Relaxed structures from a DFT study of interstitial N in AlAs (F-43m)

They can include metastable forms and reference structures, such as a clean host or a free molecule. Learned potentials proposed many of the starting structures, and made any amorphous part.

A periodic cell (Al27As27N, charge -3), relaxed in HSE06:
55
Lattice="-8.5181 0 8.5181 0 8.5181 8.5181 -8.5181 8.5181 0" pbc="T T T"
Al -2.841 2.837 0.046
Al -5.688 5.681 0.052
Al -2.833 0.053 2.837
Al -0.046 2.835 2.844
Al -8.466 5.681 2.832
Al -5.681 8.474 2.84
As -4.258 4.251 4.263
As -7.114 7.117 4.28
As -9.913 9.915 4.288
Al -5.684 0.053 5.687
Al -8.475 2.838 5.678
Al -5.682 5.679 5.685
Al -0.052 5.68 5.691
Al -2.839 8.476 5.681
Al -11.348 11.344 5.691
Al -8.519 8.5 5.816
As -10.051 6.981 6.987
As -7.007 10.021 7.01
As -7.116 4.281 7.118
As -4.278 7.116 7.116
As -12.752 9.916 7.126
As -9.914 12.751 7.125
Al -8.52 0.008 8.519
Al -5.678 2.835 8.475
Al -2.83 5.68 8.47
Al -8.516 5.81 8.523
Al -11.223 8.5 8.52
Al -5.812 8.5 8.525
Al -8.517 11.213 8.522
As -12.771 12.782 9.764
As -9.921 4.28 9.923
As -12.759 7.117 9.924
As -15.611 9.947 9.946
As -4.284 9.918 9.916
As -7.12 12.752 9.916
As -9.939 15.619 9.941
As -10.028 10.021 10.032
As -6.978 6.976 10.061
Al -8.514 8.5 11.227
Al -11.355 5.678 11.356
Al -5.686 11.346 11.352
Al -11.679 11.686 11.678
Al -13.87 13.879 11.686
As -9.924 7.116 12.76
As -12.779 9.774 12.777
As -7.122 9.918 12.755
As -15.79 12.782 12.787
N -12.776 12.774 12.78
As -9.767 12.785 12.77
As -12.777 15.801 12.78
Al -13.876 11.686 13.877
Al -11.684 13.881 13.873
As -9.946 9.949 15.609
As -15.616 15.619 15.617
As -12.785 12.784 15.791

A periodic cell (Al27As27N, charge -2, net moment 1 μB), relaxed in HSE06:
55
Lattice="-8.5181 0 8.5181 0 8.5181 8.5181 -8.5181 8.5181 0" pbc="T T T"
Al -2.838 2.829 0.039
Al -5.686 5.7 0.036
Al -2.836 0.05 2.839
Al -0.041 2.828 2.838
Al -8.473 5.701 2.837
Al -5.693 8.485 2.825
As -4.258 4.264 4.262
As -7.103 7.118 4.278
As -9.93 9.932 4.278
Al -5.68 0.052 5.683
Al -8.47 2.832 5.679
Al -5.684 5.675 5.689
Al -0.035 5.697 5.687
Al -2.824 8.485 5.697
Al -11.358 11.353 5.687
Al -8.575 8.462 5.752
As -10.059 6.949 6.992
As -7.11 4.27 7.112
As -4.276 7.118 7.108
As -12.755 9.922 7.114
As -7.138 9.897 7.143
As -9.933 12.788 7.102
Al -8.519 0.006 8.521
Al -5.676 2.829 8.469
Al -2.832 5.699 8.476
Al -8.517 5.769 8.524
Al -11.261 8.483 8.491
Al -8.54 11.354 8.546
Al -5.752 8.46 8.584
As -12.765 12.776 9.747
As -9.931 4.268 9.93
As -12.762 7.115 9.93
As -4.277 9.933 9.932
As -15.613 9.952 9.938
As -7.098 12.79 9.937
As -9.941 15.627 9.944
As -9.979 9.967 9.985
As -6.985 6.944 10.071
Al -8.486 8.482 11.269
Al -11.354 5.679 11.355
Al -5.684 11.354 11.363
Al -11.675 11.727 11.674
Al -13.881 13.904 11.651
N -12.746 12.814 12.743
As -9.93 7.115 12.765
As -12.78 9.77 12.781
As -7.111 9.924 12.761
As -15.789 12.772 12.79
As -9.751 12.778 12.767
As -12.779 15.801 12.779
Al -13.819 11.763 13.816
Al -11.655 13.904 13.877
As -9.936 9.952 15.614
As -15.614 15.631 15.613
As -12.791 12.774 15.789

A periodic cell (Al27As27N, charge +1, net moment 2 μB), relaxed in HSE06:
55
Lattice="-8.5181 0 8.5181 0 8.5181 8.5181 -8.5181 8.5181 0" pbc="T T T"
Al -0.222 0.148 0.163
Al -0.189 2.68 2.692
Al -2.791 5.644 2.855
Al -5.424 8.328 3.013
As -4.264 4.262 4.238
As -7.125 7.107 4.234
As -10.017 9.886 4.242
Al -2.803 2.866 5.635
Al -5.679 5.691 5.641
Al -5.754 11.372 5.633
Al -8.54 8.535 5.661
Al -2.816 8.487 5.686
As -12.696 9.927 7.03
As -7.129 4.29 7.057
As -9.947 7.087 7.056
As -4.278 7.105 7.081
As -7.119 9.939 7.075
As -9.917 12.794 7.073
Al -5.412 3.083 8.272
Al -8.538 5.697 8.506
Al -2.823 5.699 8.472
Al -11.305 8.52 8.505
Al -5.704 8.522 8.498
Al -8.515 11.368 8.498
Al -2.945 11.398 8.465
Al -5.741 14.241 8.505
As -14.867 9.767 9.672
As -9.987 4.258 9.862
As -12.695 7.035 9.901
As -7.117 7.102 9.917
As -9.915 9.947 9.927
As -4.296 9.946 9.915
As -7.109 12.788 9.926
N -16.643 9.898 9.985
As -12.72 12.841 9.964
As -10.029 15.601 9.983
Al -5.752 5.65 11.346
Al -11.313 11.363 11.345
Al -5.696 11.362 11.343
Al -8.537 14.191 11.328
Al -8.514 8.517 11.351
Al -2.963 8.484 11.378
As -15.722 12.667 12.642
As -9.912 7.092 12.778
As -7.109 9.947 12.768
As -12.726 9.985 12.819
As -9.949 12.812 12.784
As -12.893 15.594 12.8
Al -5.741 8.534 14.235
Al -8.534 11.356 14.164
Al -16.995 14.196 14.188
Al -11.415 14.206 14.182
As -10.002 10.003 15.588
As -12.881 12.817 15.571
As -15.713 15.749 15.73

A periodic cell (Al27As27N, charge +1), relaxed in DD-RSH-CAM:
55
Lattice="-8.5181 0 8.5181 0 8.5181 8.5181 -8.5181 8.5181 0" pbc="T T T"
Al -0.196 2.616 2.656
Al -5.684 2.86 2.835
Al -5.686 8.473 2.834
As -4.254 4.281 4.244
As -7.108 7.083 4.253
As -9.994 9.871 4.288
Al -5.646 0.112 5.708
Al -8.522 2.859 5.666
Al -2.809 2.903 5.672
Al -11.362 5.699 5.665
Al -5.682 5.673 5.675
Al -8.525 8.469 5.678
Al -2.816 8.499 5.706
Al -5.479 11.131 5.865
As -9.81 12.878 6.953
As -7.12 4.284 7.098
As -9.967 7.11 7.112
As -4.255 7.083 7.096
As -7.132 9.879 7.14
As -12.754 10.048 7.128
Al -11.361 2.845 8.517
Al -5.693 2.91 8.546
Al -14.209 5.702 8.518
Al -8.52 5.703 8.51
Al -5.649 8.497 8.534
Al -0.032 8.501 8.49
Al -11.363 8.572 8.511
Al -8.523 11.426 8.472
Al -11.361 14.173 8.51
As -9.95 4.29 9.927
As -12.764 7.118 9.91
As -7.157 7.179 9.91
As -15.59 9.881 9.885
As -4.265 9.96 9.934
As -9.979 10.053 9.895
As -7.094 12.795 9.922
As -9.949 15.602 9.921
As -12.917 12.877 10.062
Al -2.866 8.496 11.322
Al -8.565 8.626 11.307
Al -8.526 14.191 11.344
Al -11.369 5.704 11.354
Al -11.4 11.428 11.352
Al -5.87 5.916 11.542
As -9.965 7.181 12.712
As -12.726 9.873 12.735
As -7.106 9.969 12.764
As -15.619 12.042 12.788
As -9.951 12.801 12.779
N -15.614 13.815 12.776
As -12.764 15.699 12.827
Al -8.332 5.924 13.997
As -9.939 9.964 15.611
As -12.772 12.809 15.625
As -15.562 15.701 15.629

A periodic cell (Al27As27N, net moment 1 μB), relaxed in DD-RSH-CAM:
55
Lattice="-8.5181 0 8.5181 0 8.5181 8.5181 -8.5181 8.5181 0" pbc="T T T"
Al -0.17 2.631 2.691
Al -5.679 2.855 2.827
Al -5.685 8.496 2.833
As -4.251 4.273 4.245
As -7.101 7.084 4.25
As -10.002 9.851 4.262
Al -5.633 0.109 5.713
Al -8.524 2.859 5.671
Al -2.774 2.902 5.665
Al -5.671 5.678 5.675
Al -8.523 8.478 5.678
Al -2.821 8.5 5.689
Al -5.55 11.137 5.828
As -9.8 12.904 6.952
As -7.107 4.279 7.097
As -9.965 7.104 7.112
As -4.244 7.081 7.101
As -12.737 10.062 7.125
As -7.109 9.846 7.162
Al -8.515 11.417 8.446
Al -14.208 5.701 8.508
Al -8.519 5.694 8.514
Al -5.657 8.475 8.543
Al -0.021 8.507 8.493
Al -11.362 8.567 8.512
Al -11.353 14.148 8.505
Al -5.681 2.906 8.56
As -9.952 4.278 9.929
As -12.768 7.116 9.914
As -7.15 7.162 9.919
As -15.607 9.891 9.882
As -4.26 9.95 9.927
As -9.974 10.058 9.888
As -7.097 12.793 9.919
As -9.951 15.602 9.912
As -12.902 12.895 10.054
Al -2.869 8.482 11.327
Al -8.561 8.62 11.299
Al -11.409 11.42 11.349
Al -8.526 14.197 11.34
Al -11.363 5.701 11.355
Al -5.864 5.885 11.538
As -9.958 7.182 12.712
As -12.73 9.883 12.755
As -7.103 9.97 12.768
As -9.951 12.799 12.774
N -15.587 13.877 12.776
As -12.77 15.692 12.817
As -15.762 12.091 12.906
Al -8.306 5.931 13.98
Al -11.371 14.215 14.183
As -9.945 9.959 15.61
As -12.793 12.793 15.605
As -15.564 15.71 15.629
Al -11.369 11.371 17.024

A periodic cell (Al27As27N, charge -1), relaxed in DD-RSH-CAM:
55
Lattice="-8.5181 0 8.5181 0 8.5181 8.5181 -8.5181 8.5181 0" pbc="T T T"
Al -2.721 0.157 2.793
Al -5.696 2.837 2.862
Al -8.506 5.641 2.863
Al -2.848 5.668 2.862
Al -5.693 8.502 2.861
As -4.268 4.246 4.287
As -7.097 7.074 4.29
As -9.875 9.993 4.31
Al -8.482 2.778 5.712
Al -11.159 5.609 5.688
Al -5.685 5.651 5.728
Al -8.504 8.501 5.716
Al -2.849 8.497 5.711
Al -11.404 11.3 5.716
Al -5.694 11.352 5.692
Al -8.6 14.131 5.754
As -12.85 9.772 6.993
As -7.077 4.204 7.143
As -4.26 7.077 7.146
As -7.087 9.931 7.141
As -9.871 7.07 7.174
As -10.047 12.739 7.181
Al -11.387 8.484 8.501
Al -14.138 11.259 8.514
Al -8.556 11.328 8.541
Al -5.703 14.197 8.502
Al -8.455 5.646 8.585
Al -5.675 8.498 8.561
Al -8.575 17.001 8.584
Al -11.465 14.133 8.654
As -15.627 9.91 9.943
As -10.003 9.924 9.943
As -4.263 9.988 9.926
As -7.1 12.756 9.931
As -9.945 4.253 9.954
As -12.799 7.077 9.95
As -7.078 7.099 9.99
As -12.96 12.772 10.041
As -9.955 15.58 9.981
Al -11.423 11.373 11.347
Al -8.548 8.52 11.352
Al -17.017 11.356 11.362
Al -14.318 14.381 11.697
As -12.217 15.361 12.445
As -9.945 7.084 12.804
As -12.789 9.919 12.806
As -7.118 9.929 12.769
As -15.697 12.734 12.841
As -9.854 12.656 12.778
N -13.966 15.463 13.135
Al -5.872 8.334 14.136
As -12.773 12.835 15.559
As -9.955 9.929 15.653
As -15.751 15.579 15.7
Al -11.382 11.406 17.005

A periodic cell (Al27As27N, charge -2, net moment 1 μB), relaxed in DD-RSH-CAM:
55
Lattice="-8.5181 0 8.5181 0 8.5181 8.5181 -8.5181 8.5181 0" pbc="T T T"
Al 0 0.002 0.002
Al -2.838 2.827 0.045
Al -5.684 5.7 0.043
Al -2.834 0.05 2.838
Al -0.045 2.827 2.838
Al -8.477 5.699 2.836
Al -2.836 5.672 2.837
Al -5.699 8.479 2.82
As -4.258 4.259 4.263
As -7.104 7.116 4.279
As -9.924 9.924 4.279
Al -5.683 0.051 5.686
Al -8.475 2.827 5.683
Al -5.682 5.672 5.687
Al -0.04 5.699 5.687
Al -2.819 8.48 5.702
Al -11.356 11.345 5.683
Al -8.565 8.467 5.766
As -10.062 6.937 6.974
As -7.11 4.269 7.111
As -4.277 7.117 7.109
As -12.758 9.923 7.116
As -7.092 9.936 7.096
As -9.938 12.788 7.099
Al -5.682 2.826 8.475
Al -2.833 5.698 8.48
Al -8.516 5.777 8.523
Al -11.265 8.468 8.473
Al -8.518 11.363 8.522
Al -5.766 8.465 8.572
As -12.767 12.773 9.756
As -9.929 4.27 9.928
As -12.758 7.118 9.931
As -15.617 9.95 9.939
As -4.278 9.924 9.927
As -7.097 12.789 9.941
As -9.941 15.625 9.944
As -9.945 9.939 9.952
As -6.969 6.933 10.073
Al -8.469 8.466 11.275
Al -5.678 11.348 11.36
Al -11.707 11.746 11.705
Al -13.878 13.89 11.677
As -9.932 7.116 12.761
As -12.778 9.761 12.779
As -7.111 9.926 12.761
As -15.798 12.773 12.79
N -12.777 12.815 12.778
As -9.76 12.775 12.768
As -12.778 15.802 12.779
Al -13.849 11.747 13.848
Al -11.678 13.892 13.878
As -9.939 9.951 15.619
As -15.613 15.626 15.615
As -12.79 12.775 15.799

A periodic cell (Al27As27N, charge -3), relaxed in DD-RSH-CAM:
55
Lattice="-8.5181 0 8.5181 0 8.5181 8.5181 -8.5181 8.5181 0" pbc="T T T"
Al -2.84 2.836 0.046
Al -5.688 5.681 0.052
Al -2.833 0.054 2.836
Al -0.046 2.834 2.843
Al -8.466 5.682 2.831
Al -5.681 8.474 2.839
As -4.258 4.25 4.263
As -7.115 7.118 4.281
As -9.912 9.915 4.289
Al -5.684 0.054 5.687
Al -8.474 2.837 5.679
Al -5.682 5.679 5.685
Al -0.052 5.681 5.691
Al -2.839 8.475 5.682
Al -11.348 11.343 5.691
Al -8.519 8.5 5.818
As -10.055 6.977 6.983
As -7.003 10.025 7.007
As -7.117 4.282 7.119
As -4.279 7.117 7.117
As -12.751 9.915 7.127
As -9.913 12.75 7.126
Al -8.52 0.008 8.519
Al -5.679 2.834 8.474
Al -2.829 5.681 8.469
Al -8.516 5.813 8.523
Al -11.221 8.499 8.52
Al -5.815 8.499 8.525
Al -8.517 11.211 8.522
As -12.772 12.782 9.764
As -9.92 4.282 9.922
As -12.758 7.117 9.923
As -15.611 9.947 9.947
As -4.285 9.917 9.915
As -7.122 12.751 9.915
As -9.939 15.619 9.941
As -10.032 10.024 10.036
As -6.974 6.972 10.066
Al -8.514 8.499 11.225
Al -11.355 5.678 11.356
Al -5.686 11.346 11.352
Al -11.682 11.688 11.68
Al -13.867 13.876 11.688
As -9.923 7.117 12.759
As -12.779 9.775 12.777
As -7.123 9.918 12.753
As -15.79 12.782 12.786
N -12.776 12.774 12.78
As -9.767 12.785 12.771
As -12.777 15.801 12.78
Al -13.874 11.688 13.875
Al -11.686 13.879 13.87
As -9.946 9.95 15.609
As -15.616 15.619 15.617
As -12.784 12.784 15.791

A periodic cell (Al27As27N, charge -2, net moment 1 μB), relaxed in DD-RSH-CAM:
55
Lattice="-8.5181 0 8.5181 0 8.5181 8.5181 -8.5181 8.5181 0" pbc="T T T"
Al -0.001 0.006 0.003
Al -2.837 2.828 0.04
Al -5.687 5.701 0.036
Al -2.836 0.05 2.838
Al -0.041 2.827 2.838
Al -8.473 5.702 2.836
Al -5.694 8.485 2.825
As -4.258 4.264 4.262
As -7.103 7.118 4.278
As -9.929 9.931 4.279
Al -5.68 0.053 5.684
Al -8.47 2.831 5.68
Al -5.684 5.675 5.689
Al -0.035 5.697 5.687
Al -2.824 8.486 5.697
Al -11.358 11.353 5.687
Al -8.574 8.463 5.754
As -10.062 6.946 6.989
As -7.11 4.271 7.112
As -4.276 7.119 7.108
As -12.755 9.922 7.115
As -7.132 9.902 7.137
As -9.932 12.788 7.103
Al -5.677 2.829 8.469
Al -2.831 5.7 8.475
Al -8.517 5.77 8.524
Al -11.26 8.483 8.492
Al -8.54 11.35 8.546
Al -5.754 8.461 8.583
As -12.765 12.776 9.747
As -9.931 4.268 9.93
As -12.762 7.116 9.93
As -4.277 9.933 9.931
As -15.613 9.952 9.937
As -7.098 12.79 9.936
As -9.941 15.628 9.944
As -9.983 9.97 9.989
As -6.982 6.941 10.074
Al -8.486 8.482 11.268
Al -11.354 5.678 11.355
Al -5.684 11.354 11.363
Al -11.679 11.73 11.678
Al -13.877 13.899 11.655
N -12.747 12.814 12.744
As -9.93 7.115 12.765
As -12.779 9.77 12.781
As -7.111 9.925 12.76
As -15.789 12.771 12.79
As -9.751 12.778 12.767
As -12.779 15.801 12.779
Al -13.816 11.766 13.812
Al -11.659 13.9 13.874
As -9.936 9.952 15.614
As -15.614 15.631 15.613
As -12.792 12.773 15.789

A periodic cell (Al27As27N, charge +1), relaxed in DD-RSH-CAM:
55
Lattice="-8.5181 0 8.5181 0 8.5181 8.5181 -8.5181 8.5181 0" pbc="T T T"
Al -0.222 0.149 0.163
Al -0.189 2.681 2.692
Al -2.788 5.641 2.854
Al -5.429 8.334 3.005
As -4.263 4.263 4.238
As -7.124 7.109 4.231
As -10.014 9.881 4.24
Al -2.801 2.865 5.634
Al -5.68 5.693 5.64
Al -5.752 11.369 5.631
Al -8.537 8.532 5.662
Al -2.813 8.488 5.688
As -12.696 9.929 7.031
As -7.13 4.293 7.054
As -9.948 7.088 7.056
As -4.277 7.105 7.08
As -7.119 9.94 7.075
As -9.917 12.795 7.072
Al -5.422 3.079 8.277
Al -8.535 5.698 8.504
Al -2.821 5.7 8.472
Al -11.307 8.519 8.507
Al -5.704 8.521 8.498
Al -8.516 11.368 8.499
Al -2.948 11.398 8.464
Al -5.739 14.243 8.508
As -14.876 9.767 9.672
As -9.983 4.256 9.858
As -12.693 7.033 9.905
As -7.116 7.102 9.918
As -9.916 9.947 9.927
As -4.297 9.946 9.915
As -7.109 12.789 9.925
N -16.65 9.899 9.984
As -12.719 12.841 9.961
As -10.026 15.603 9.987
Al -5.751 5.648 11.344
Al -11.315 11.361 11.345
Al -5.696 11.362 11.343
Al -8.535 14.189 11.329
Al -8.515 8.517 11.351
Al -2.967 8.483 11.378
As -15.721 12.665 12.641
As -9.912 7.092 12.779
As -7.108 9.947 12.768
As -12.723 9.982 12.82
As -9.95 12.811 12.783
As -12.896 15.593 12.801
Al -5.74 8.536 14.237
Al -8.531 11.357 14.163
Al -16.994 14.197 14.188
Al -11.415 14.206 14.182
As -9.999 10.007 15.59
As -12.883 12.818 15.57
As -15.712 15.75 15.733

A periodic cell (Al27As27N, net moment 1 μB), relaxed in HSE06:
55
Lattice="-8.5181 0 8.5181 0 8.5181 8.5181 -8.5181 8.5181 0" pbc="T T T"
Al -2.635 0.146 2.665
Al -8.474 5.674 2.833
Al -2.859 5.683 2.831
As -4.279 4.266 4.252
As -7.087 7.11 4.26
As -9.89 9.983 4.272
Al -8.477 2.806 5.697
Al -2.905 2.794 5.667
Al -0.118 5.643 5.722
Al -5.683 5.682 5.689
Al -8.497 8.522 5.681
Al -11.139 5.524 5.798
As -12.889 9.833 6.976
As -7.092 4.261 7.114
As -9.893 7.12 7.143
As -4.268 7.118 7.101
As -7.108 9.966 7.107
As -10.064 12.747 7.135
Al -8.486 0.023 8.489
Al -8.507 5.673 8.539
Al -11.426 8.525 8.467
Al -5.704 8.517 8.512
Al -14.16 11.37 8.527
Al -8.569 11.364 8.512
Al -2.868 11.374 8.507
Al -2.897 5.701 8.578
As -9.955 4.264 9.927
As -12.8 7.102 9.927
As -7.174 7.158 9.917
As -4.284 9.949 9.923
As -15.61 9.964 9.93
As -10.052 9.985 9.899
As -7.098 12.763 9.909
As -9.848 15.613 9.879
As -12.881 12.921 10.071
Al -8.514 2.862 11.343
Al -8.617 8.572 11.313
Al -14.202 8.534 11.351
Al -11.414 11.421 11.367
Al -5.696 11.361 11.359
Al -5.917 5.892 11.571
As -12.072 15.476 12.617
As -7.155 9.954 12.723
As -9.969 7.11 12.77
As -12.794 9.956 12.785
As -9.838 12.713 12.766
As -15.716 12.773 12.822
N -13.866 15.619 12.824
Al -5.886 8.347 14.03
Al -11.365 8.535 14.199
Al -14.227 11.375 14.178
As -9.948 9.959 15.627
As -12.797 12.797 15.592
As -15.699 15.574 15.619
Al -14.219 14.212 17.02

A periodic cell (Al27As27N, net moment 1 μB), relaxed in DD-RSH-CAM:
55
Lattice="-8.5181 0 8.5181 0 8.5181 8.5181 -8.5181 8.5181 0" pbc="T T T"
Al -2.633 0.145 2.673
Al -8.477 5.675 2.835
Al -2.861 5.686 2.834
As -4.276 4.26 4.25
As -7.084 7.11 4.259
As -9.888 9.99 4.274
Al -8.479 2.813 5.698
Al -2.907 2.792 5.673
Al -0.113 5.644 5.718
Al -5.678 5.679 5.685
Al -8.499 8.521 5.679
Al -2.856 8.533 5.681
Al -5.708 11.372 5.665
Al -11.136 5.532 5.797
As -12.898 9.823 6.966
As -7.083 4.261 7.115
As -4.271 7.114 7.107
As -7.113 9.966 7.111
As -10.059 12.753 7.128
As -9.891 7.123 7.15
Al -8.487 0.024 8.495
Al -8.506 5.667 8.537
Al -11.428 8.53 8.464
Al -5.7 8.521 8.514
Al -14.15 11.37 8.525
Al -8.573 11.366 8.514
Al -2.9 5.693 8.579
As -9.959 4.265 9.931
As -12.798 7.102 9.922
As -7.171 7.155 9.91
As -15.6 9.965 9.927
As -10.048 9.979 9.901
As -4.277 9.953 9.925
As -7.101 12.764 9.909
As -9.854 15.609 9.879
As -12.889 12.929 10.078
Al -8.51 2.86 11.339
Al -14.196 8.533 11.35
Al -8.612 8.567 11.312
Al -11.416 11.421 11.358
Al -5.699 11.36 11.358
Al -5.921 5.896 11.575
As -12.087 15.494 12.637
As -7.16 9.956 12.725
As -9.97 7.114 12.773
As -12.793 9.962 12.782
As -9.846 12.712 12.763
As -15.712 12.769 12.821
N -13.872 15.616 12.819
Al -5.891 8.337 14.018
As -9.945 9.952 15.62
As -12.791 12.799 15.592
As -15.7 15.577 15.62
Al -11.378 11.371 17.021
Al -14.22 14.21 17.019
